Relaxed structures from a DFT study of Re on Hf's site in HfO2 (Pca21)

They can include metastable forms and reference structures, such as a clean host or a free molecule. Learned potentials proposed many of the starting structures, and made any amorphous part.

A periodic cell (Hf31O64Re, charge +2, net moment 1 μB), relaxed in DD-RSH-CAM:
96
Lattice="10.4923 0 0 5.2462 -10.0601 0 5.2462 0 -10.1175" pbc="T T T"
Hf 15.925 -8.887 -10.093
Hf 13.299 -6.19 -10.078
Hf 18.464 -6.195 -10.055
Hf 10.678 -3.88 -10.096
Hf 15.897 -3.841 -10.108
Hf 8.09 -1.22 -10.076
Hf 13.291 -1.181 -10.109
O 19.921 -9.814 -8.92
O 14.518 -4.854 -8.851
O 6.667 -0.144 -8.907
O 14.575 -9.899 -8.837
O 11.904 -5.222 -8.829
O 17.144 -5.19 -8.844
O 9.285 -4.85 -8.846
O 11.98 -0.138 -8.829
O 11.139 -7.946 -8.469
O 16.447 -7.85 -8.329
O 8.56 -7.176 -8.286
O 13.808 -7.214 -8.31
O 5.974 -2.835 -8.329
O 11.216 -2.839 -8.335
O 8.594 -2.171 -8.301
O 13.841 -2.137 -8.326
Hf 12.983 -8.906 -7.579
Hf 10.31 -6.191 -7.568
Hf 15.554 -6.198 -7.552
Hf 7.7 -3.846 -7.559
Hf 12.941 -3.834 -7.569
Hf 5.092 -1.18 -7.574
Hf 18.176 -8.834 -7.528
Hf 10.356 -1.178 -7.541
O 9.072 -9.885 -6.353
O 14.315 -9.874 -6.308
O 6.447 -5.199 -6.316
O 11.689 -5.192 -6.316
O 9.083 -4.859 -6.325
O 14.307 -4.848 -6.317
O 6.464 -0.174 -6.346
O 11.687 -0.156 -6.281
O 12.358 -7.847 -5.873
O 7.131 -7.866 -5.766
O 9.757 -7.225 -5.809
O 15.01 -7.21 -5.775
O 7.155 -2.846 -5.783
O 12.39 -2.828 -5.806
O 4.532 -2.17 -5.8
O 9.775 -2.178 -5.777
Hf 10.664 -8.886 -5.057
Hf 13.265 -6.204 -5.056
Hf 5.41 -3.836 -5.051
Hf 15.893 -8.873 -5.011
Hf 8.04 -6.196 -5.044
Hf 10.666 -3.85 -5.037
Hf 8.038 -1.175 -5.041
Hf 13.285 -1.173 -5.046
O 9.281 -9.87 -3.797
O 14.524 -9.888 -3.766
O 6.645 -5.218 -3.783
O 11.917 -5.205 -3.78
O 9.282 -4.855 -3.787
O 14.534 -4.844 -3.797
O 6.658 -0.172 -3.8
O 11.921 -0.19 -3.735
O 11.228 -7.863 -3.287
O 13.858 -7.218 -3.26
O 5.973 -2.856 -3.253
O 11.222 -2.852 -3.254
O 3.354 -2.196 -3.276
O 5.981 -7.878 -3.226
O 8.577 -7.208 -3.247
O 8.589 -2.178 -3.24
Hf 5.097 -6.175 -2.584
Hf 7.729 -8.888 -2.53
Hf 12.941 -8.867 -2.521
Hf 10.323 -6.206 -2.512
Hf 7.706 -3.857 -2.512
Hf 12.954 -3.863 -2.511
Hf 5.077 -1.185 -2.524
Hf 10.314 -1.193 -2.525
O 9.054 -9.925 -1.259
O 3.832 -4.984 -1.254
O 9.076 -4.854 -1.252
O 6.476 -0.186 -1.257
O 14.39 -9.805 -1.207
O 6.456 -5.279 -1.243
O 11.68 -5.198 -1.244
O 1.117 -0.074 -1.204
O 12.391 -7.853 -0.744
O 9.722 -7.254 -0.747
O 7.168 -2.872 -0.718
O 1.902 -2.828 -0.748
O 4.533 -2.234 -0.75
O 9.773 -2.164 -0.741
O 7.095 -7.995 -0.596
O 4.566 -7.442 -0.639
Re 5.453 -8.887 0

A periodic cell (Hf31O64Re, charge +1, net moment 2 μB), relaxed in DD-RSH-CAM:
96
Lattice="10.4923 0 0 5.2462 -10.0601 0 5.2462 0 -10.1175" pbc="T T T"
Re 10.7 -8.913 -10.083
Hf 15.913 -8.889 -10.101
Hf 13.279 -6.204 -10.095
Hf 18.518 -6.227 -10.07
Hf 10.673 -3.858 -10.094
Hf 15.903 -3.854 -10.106
Hf 8.063 -1.202 -10.089
Hf 13.297 -1.168 -10.109
O 19.833 -9.819 -8.896
O 6.63 -0.144 -8.893
O 14.54 -9.889 -8.842
O 11.908 -5.211 -8.836
O 17.154 -5.202 -8.846
O 14.525 -4.852 -8.846
O 9.291 -4.847 -8.839
O 11.933 -0.165 -8.838
O 11.18 -7.902 -8.474
O 16.446 -7.869 -8.326
O 8.57 -7.184 -8.277
O 13.814 -7.214 -8.317
O 5.966 -2.842 -8.321
O 11.209 -2.846 -8.315
O 8.578 -2.167 -8.307
O 13.831 -2.143 -8.318
Hf 12.968 -8.897 -7.578
Hf 18.184 -8.861 -7.556
Hf 10.316 -6.192 -7.573
Hf 15.563 -6.202 -7.567
Hf 7.698 -3.853 -7.566
Hf 12.945 -3.84 -7.57
Hf 5.076 -1.177 -7.576
Hf 10.339 -1.179 -7.558
O 9.07 -9.889 -6.339
O 14.313 -9.881 -6.316
O 6.447 -5.205 -6.315
O 11.695 -5.197 -6.318
O 9.08 -4.859 -6.321
O 14.313 -4.852 -6.312
O 6.456 -0.172 -6.341
O 11.691 -0.17 -6.296
O 12.372 -7.855 -5.854
O 7.146 -7.876 -5.78
O 9.774 -7.221 -5.804
O 15.012 -7.219 -5.791
O 7.155 -2.854 -5.78
O 12.399 -2.841 -5.79
O 4.534 -2.178 -5.792
O 9.777 -2.177 -5.78
Hf 10.663 -8.887 -5.049
Hf 15.904 -8.877 -5.03
Hf 8.038 -6.203 -5.044
Hf 13.283 -6.207 -5.047
Hf 5.413 -3.852 -5.035
Hf 10.665 -3.85 -5.039
Hf 8.037 -1.183 -5.041
Hf 13.287 -1.178 -5.04
O 9.29 -9.881 -3.794
O 14.533 -9.89 -3.78
O 6.663 -5.216 -3.778
O 11.919 -5.207 -3.786
O 9.29 -4.855 -3.787
O 14.543 -4.864 -3.777
O 6.667 -0.172 -3.797
O 11.92 -0.19 -3.745
O 5.975 -7.878 -3.263
O 11.226 -7.87 -3.275
O 8.588 -7.214 -3.257
O 13.847 -7.221 -3.255
O 5.973 -2.851 -3.252
O 11.219 -2.853 -3.251
O 3.352 -2.194 -3.263
O 8.592 -2.173 -3.24
Hf 7.703 -8.872 -2.517
Hf 12.954 -8.879 -2.515
Hf 5.096 -6.218 -2.517
Hf 10.326 -6.206 -2.513
Hf 7.705 -3.854 -2.51
Hf 12.957 -3.867 -2.51
Hf 5.08 -1.182 -2.522
Hf 10.322 -1.183 -2.515
O 9.059 -9.907 -1.261
O 11.692 -5.208 -1.253
O 9.074 -4.859 -1.253
O 6.474 -0.184 -1.261
O 14.393 -9.824 -1.227
O 6.454 -5.223 -1.247
O 3.832 -4.929 -1.244
O 1.15 -0.106 -1.196
O 7.086 -7.909 -0.703
O 12.388 -7.874 -0.735
O 4.559 -7.331 -0.657
O 9.738 -7.241 -0.741
O 7.163 -2.853 -0.717
O 1.904 -2.836 -0.741
O 4.529 -2.202 -0.735
O 9.776 -2.173 -0.731

A periodic cell (Hf31O64Re, net moment 3 μB), relaxed in DD-RSH-CAM:
96
Lattice="10.4923 0 0 5.2462 -10.0601 0 5.2462 0 -10.1175" pbc="T T T"
Hf 15.897 -8.875 -10.105
Hf 13.302 -6.165 -10.097
Hf 18.549 -6.246 -10.087
Hf 10.664 -3.857 -10.112
Hf 8.04 -1.19 -10.108
Re 10.863 -8.814 -9.94
O 14.551 -9.883 -8.853
O 19.858 -9.842 -8.935
O 11.937 -0.159 -8.853
O 6.691 -0.12 -8.854
O 11.911 -5.199 -8.835
O 17.165 -5.207 -8.848
O 9.289 -4.828 -8.839
O 14.536 -4.837 -8.843
O 16.457 -7.869 -8.317
O 8.582 -7.177 -8.282
O 13.831 -7.197 -8.314
O 5.977 -2.828 -8.336
O 11.223 -2.837 -8.338
O 8.584 -2.163 -8.321
O 13.837 -2.148 -8.299
O 11.188 -7.858 -8.237
Hf 18.207 -8.867 -7.592
Hf 15.58 -6.196 -7.571
Hf 7.697 -3.845 -7.577
Hf 12.951 -3.833 -7.562
Hf 5.079 -1.163 -7.598
Hf 10.342 -1.174 -7.585
Hf 12.996 -8.864 -7.535
Hf 10.305 -6.148 -7.541
O 9.085 -9.875 -6.354
O 14.34 -9.882 -6.332
O 6.446 -5.201 -6.315
O 11.696 -5.185 -6.304
O 9.062 -4.846 -6.308
O 14.32 -4.846 -6.311
O 6.465 -0.171 -6.335
O 11.711 -0.176 -6.326
O 7.164 -7.882 -5.795
O 12.414 -7.879 -5.767
O 9.781 -7.196 -5.764
O 15.022 -7.216 -5.797
O 7.146 -2.85 -5.795
O 12.397 -2.839 -5.787
O 4.534 -2.168 -5.796
O 9.781 -2.181 -5.814
Hf 10.661 -8.883 -5.054
Hf 15.916 -8.89 -5.054
Hf 8.042 -1.182 -5.056
Hf 13.287 -1.169 -5.057
Hf 8.032 -6.212 -5.031
Hf 13.296 -6.198 -5.026
Hf 5.409 -3.846 -5.037
Hf 10.657 -3.831 -5.018
O 9.273 -9.876 -3.805
O 14.532 -9.882 -3.831
O 6.663 -5.207 -3.784
O 11.917 -5.208 -3.785
O 9.291 -4.87 -3.788
O 14.542 -4.866 -3.775
O 6.652 -0.194 -3.8
O 11.907 -0.188 -3.787
O 5.966 -7.877 -3.279
O 11.186 -7.884 -3.268
O 5.957 -2.851 -3.256
O 3.333 -2.19 -3.276
O 8.594 -2.219 -3.316
O 8.563 -7.212 -3.232
O 13.832 -7.217 -3.241
O 11.205 -2.857 -3.241
Hf 7.669 -8.896 -2.52
Hf 12.929 -8.904 -2.524
Hf 5.083 -6.242 -2.493
Hf 10.324 -6.213 -2.518
Hf 7.702 -3.854 -2.527
Hf 12.948 -3.862 -2.514
Hf 5.061 -1.177 -2.529
Hf 10.284 -1.158 -2.497
O 14.142 -10.055 -1.391
O 9.018 -9.901 -1.268
O 6.461 -5.222 -1.25
O 11.702 -5.215 -1.261
O 9.079 -4.847 -1.262
O 6.358 -0.163 -1.258
O 3.835 -4.905 -1.246
O 1.118 -0.115 -1.247
O 7.165 -7.876 -0.677
O 12.4 -7.886 -0.729
O 4.582 -7.297 -0.681
O 9.767 -7.206 -0.727
O 7.143 -2.852 -0.749
O 1.91 -2.845 -0.741
O 4.511 -2.2 -0.741
O 9.773 -2.212 -0.728
Hf 10.671 -3.857 0
Hf 8.029 -1.179 -0.008

A periodic cell (Hf31O64Re, charge -1, net moment 2 μB), relaxed in DD-RSH-CAM:
96
Lattice="10.4923 0 0 5.2462 -10.0601 0 5.2462 0 -10.1175" pbc="T T T"
Hf 15.893 -8.866 -10.102
Hf 18.584 -6.255 -10.086
Hf 13.298 -6.162 -10.108
Hf 15.925 -3.865 -10.104
Hf 10.66 -3.841 -10.103
Hf 8.029 -1.167 -10.111
Hf 13.292 -1.165 -10.107
Re 10.981 -8.813 -9.865
O 14.53 -9.887 -8.876
O 19.849 -9.864 -8.905
O 11.924 -0.166 -8.853
O 11.903 -5.216 -8.83
O 17.165 -5.227 -8.849
O 9.287 -4.824 -8.832
O 14.532 -4.838 -8.838
O 6.652 -0.275 -8.783
O 16.448 -7.887 -8.301
O 8.566 -7.168 -8.263
O 13.822 -7.201 -8.329
O 5.951 -2.88 -8.298
O 11.221 -2.844 -8.32
O 8.589 -2.182 -8.322
O 13.831 -2.166 -8.285
O 11.128 -7.896 -8.084
Hf 12.929 -8.875 -7.594
Hf 18.225 -8.881 -7.599
Hf 15.575 -6.204 -7.575
Hf 7.689 -3.851 -7.577
Hf 12.948 -3.848 -7.556
Hf 5.073 -1.174 -7.586
Hf 10.324 -1.169 -7.591
Hf 10.299 -6.147 -7.524
O 14.33 -9.881 -6.358
O 9.083 -9.879 -6.338
O 6.442 -5.211 -6.309
O 11.693 -5.184 -6.293
O 14.318 -4.853 -6.303
O 9.058 -4.841 -6.298
O 6.457 -0.177 -6.304
O 11.713 -0.186 -6.331
O 7.176 -7.892 -5.795
O 15.031 -7.21 -5.794
O 7.152 -2.849 -5.787
O 12.402 -2.843 -5.773
O 4.53 -2.178 -5.765
O 9.786 -2.174 -5.811
O 12.436 -7.89 -5.736
O 9.784 -7.177 -5.728
Hf 10.672 -8.872 -5.056
Hf 15.915 -8.891 -5.075
Hf 8.042 -1.167 -5.065
Hf 8.029 -6.213 -5.027
Hf 13.307 -6.21 -5.011
Hf 5.416 -3.855 -5.025
Hf 10.659 -3.824 -5.01
Hf 13.29 -1.168 -5.046
O 9.28 -9.871 -3.804
O 14.536 -9.873 -3.841
O 6.683 -5.192 -3.774
O 11.925 -5.203 -3.78
O 9.3 -4.859 -3.78
O 14.557 -4.868 -3.759
O 6.657 -0.19 -3.787
O 11.9 -0.188 -3.785
O 5.965 -7.868 -3.314
O 11.19 -7.88 -3.254
O 3.33 -2.179 -3.255
O 8.608 -2.207 -3.318
O 8.577 -7.201 -3.236
O 13.837 -7.209 -3.213
O 11.208 -2.852 -3.232
O 5.961 -2.838 -3.249
Hf 7.667 -8.876 -2.526
Hf 12.933 -8.902 -2.517
Hf 10.334 -6.202 -2.518
Hf 12.957 -3.863 -2.502
Hf 7.705 -3.833 -2.52
Hf 5.064 -1.163 -2.525
Hf 10.295 -1.145 -2.485
Hf 5.103 -6.262 -2.443
O 8.884 -0.019 -1.411
O 9.026 -9.879 -1.275
O 11.71 -5.211 -1.262
O 9.084 -4.837 -1.259
O 6.355 -0.148 -1.253
O 6.464 -5.165 -1.249
O 3.838 -4.877 -1.237
O 1.154 -0.11 -1.228
O 7.176 -7.786 -0.797
O 12.419 -7.895 -0.712
O 9.797 -7.183 -0.717
O 1.914 -2.847 -0.723
O 7.148 -2.828 -0.736
O 4.513 -2.182 -0.734
O 9.789 -2.21 -0.715
O 4.623 -7.236 -0.645

A periodic cell (Hf31O64Re, charge -2, net moment 1 μB), relaxed in DD-RSH-CAM:
96
Lattice="10.4923 0 0 5.2462 -10.0601 0 5.2462 0 -10.1175" pbc="T T T"
Hf 13.21 -6.277 -10.075
Hf 18.579 -6.25 -10.104
Hf 15.893 -3.883 -10.106
Hf 10.637 -3.837 -10.11
Re 11.076 -8.717 -9.842
O 14.526 -9.894 -8.9
O 19.819 -9.847 -8.902
O 17.148 -5.228 -8.856
O 11.911 -0.175 -8.879
O 11.874 -5.231 -8.818
O 9.267 -4.823 -8.846
O 14.513 -4.844 -8.839
O 6.642 -0.277 -8.802
O 16.436 -7.896 -8.314
O 8.548 -7.158 -8.272
O 13.801 -7.173 -8.267
O 5.94 -2.88 -8.308
O 11.213 -2.854 -8.324
O 8.578 -2.185 -8.339
O 13.825 -2.173 -8.298
O 11.064 -7.972 -7.899
Hf 12.897 -8.877 -7.611
Hf 18.234 -8.896 -7.631
Hf 15.57 -6.204 -7.584
Hf 12.947 -3.865 -7.573
Hf 7.681 -3.849 -7.592
Hf 10.313 -1.177 -7.612
Hf 5.064 -1.15 -7.618
Hf 10.288 -6.168 -7.532
O 14.335 -9.896 -6.38
O 11.722 -0.202 -6.37
O 9.085 -9.883 -6.348
O 6.44 -5.217 -6.312
O 11.699 -5.208 -6.293
O 9.058 -4.845 -6.31
O 14.321 -4.85 -6.306
O 6.465 -0.208 -6.308
O 7.182 -7.904 -5.82
O 15.036 -7.209 -5.801
O 7.157 -2.865 -5.79
O 12.402 -2.864 -5.783
O 4.532 -2.188 -5.783
O 9.786 -2.187 -5.822
O 12.46 -7.921 -5.675
O 9.782 -7.159 -5.706
Hf 10.677 -8.867 -5.083
Hf 15.908 -8.906 -5.119
Hf 8.044 -1.175 -5.074
Hf 13.294 -1.187 -5.081
Hf 8.023 -6.222 -5.034
Hf 13.311 -6.212 -5.012
Hf 5.414 -3.86 -5.028
Hf 10.657 -3.842 -5.019
O 14.534 -9.88 -3.859
O 9.283 -9.893 -3.838
O 6.693 -5.197 -3.768
O 11.924 -5.209 -3.779
O 9.299 -4.864 -3.78
O 14.567 -4.886 -3.765
O 6.655 -0.197 -3.8
O 11.886 -0.212 -3.837
O 5.951 -7.881 -3.383
O 8.582 -7.223 -3.277
O 5.954 -2.843 -3.257
O 3.324 -2.189 -3.275
O 8.597 -2.213 -3.316
O 11.17 -7.898 -3.239
O 13.832 -7.209 -3.205
O 11.196 -2.857 -3.243
Hf 7.664 -8.915 -2.597
Hf 12.927 -8.904 -2.538
Hf 10.296 -6.22 -2.505
Hf 12.943 -3.861 -2.505
Hf 7.705 -3.845 -2.501
Hf 5.063 -1.165 -2.542
Hf 10.303 -1.138 -2.491
Hf 5.117 -6.29 -2.441
O 8.895 -0.008 -1.425
O 9.039 -9.87 -1.306
O 11.681 -5.218 -1.263
O 3.809 -4.865 -1.252
O 9.042 -4.879 -1.253
O 6.367 -0.161 -1.273
O 1.205 -0.122 -1.27
O 6.421 -5.147 -1.242
O 7.139 -7.74 -1.012
O 4.501 -2.178 -0.752
O 12.41 -7.899 -0.723
O 9.762 -7.207 -0.69
O 1.898 -2.85 -0.732
O 7.138 -2.82 -0.733
O 9.777 -2.22 -0.733
O 4.608 -7.202 -0.649
Hf 10.647 -8.885 -0.005
Hf 8.056 -1.154 0
Hf 2.76 -1.142 -0.026

A periodic cell (Hf31O64Re, charge -3), relaxed in DD-RSH-CAM:
96
Lattice="10.4923 0 0 5.2462 -10.0601 0 5.2462 0 -10.1175" pbc="T T T"
Hf 18.592 -6.252 -10.112
Hf 15.884 -3.888 -10.108
Hf 13.167 -6.374 -10.005
Re 11.254 -8.687 -9.813
O 14.547 -9.912 -8.908
O 19.813 -9.876 -8.892
O 17.149 -5.229 -8.857
O 9.263 -4.822 -8.856
O 11.914 -0.177 -8.889
O 11.867 -5.224 -8.809
O 14.508 -4.857 -8.837
O 6.639 -0.327 -8.783
O 16.435 -7.901 -8.311
O 8.545 -7.156 -8.271
O 5.927 -2.897 -8.298
O 11.215 -2.858 -8.323
O 8.58 -2.192 -8.337
O 13.826 -2.191 -8.299
O 13.817 -7.15 -8.174
O 11.04 -7.99 -7.825
Hf 12.879 -8.869 -7.619
Hf 18.242 -8.904 -7.646
Hf 15.585 -6.197 -7.578
Hf 12.953 -3.88 -7.579
Hf 7.683 -3.843 -7.602
Hf 5.059 -1.155 -7.612
Hf 10.307 -1.187 -7.62
Hf 10.293 -6.176 -7.546
O 9.087 -9.883 -6.351
O 14.343 -9.903 -6.388
O 11.731 -0.211 -6.39
O 6.452 -5.219 -6.303
O 11.709 -5.22 -6.291
O 9.066 -4.843 -6.32
O 14.334 -4.839 -6.298
O 6.464 -0.208 -6.298
O 7.192 -7.911 -5.832
O 15.053 -7.197 -5.783
O 7.159 -2.863 -5.793
O 12.403 -2.871 -5.787
O 4.535 -2.191 -5.775
O 9.789 -2.19 -5.816
O 9.786 -7.148 -5.698
O 12.472 -7.923 -5.63
Hf 10.683 -8.857 -5.084
Hf 15.907 -8.912 -5.146
Hf 8.042 -1.172 -5.078
Hf 13.295 -1.191 -5.092
Hf 8.027 -6.222 -5.042
Hf 13.326 -6.208 -4.999
Hf 5.421 -3.866 -5.018
Hf 10.662 -3.854 -5.022
O 9.28 -9.897 -3.853
O 14.531 -9.877 -3.868
O 11.876 -0.22 -3.87
O 6.711 -5.191 -3.764
O 11.929 -5.205 -3.773
O 9.304 -4.869 -3.784
O 14.582 -4.891 -3.759
O 6.654 -0.195 -3.799
O 5.945 -7.886 -3.426
O 8.587 -7.232 -3.296
O 5.947 -2.839 -3.255
O 3.315 -2.186 -3.28
O 8.581 -2.215 -3.318
O 11.159 -7.9 -3.219
O 13.833 -7.206 -3.188
O 11.188 -2.857 -3.25
Hf 7.65 -8.919 -2.629
Hf 12.925 -8.901 -2.54
Hf 10.277 -6.217 -2.49
Hf 7.707 -3.852 -2.479
Hf 12.936 -3.848 -2.488
Hf 5.058 -1.162 -2.545
Hf 10.293 -1.139 -2.504
Hf 5.136 -6.314 -2.417
O 8.894 -0.004 -1.431
O 9.043 -9.832 -1.33
O 11.676 -5.219 -1.26
O 9.041 -4.884 -1.256
O 3.8 -4.845 -1.252
O 6.366 -0.16 -1.279
O 1.195 -0.145 -1.321
O 6.399 -5.117 -1.239
O 7.083 -7.678 -1.135
O 4.489 -2.156 -0.761
O 12.406 -7.9 -0.72
O 9.741 -7.213 -0.664
O 1.883 -2.833 -0.73
O 7.131 -2.806 -0.728
O 9.768 -2.225 -0.741
O 4.601 -7.175 -0.649
Hf 10.647 -8.889 -0.01
Hf 5.375 -3.816 0
Hf 2.729 -1.063 -0.036
Hf 8.065 -1.147 0
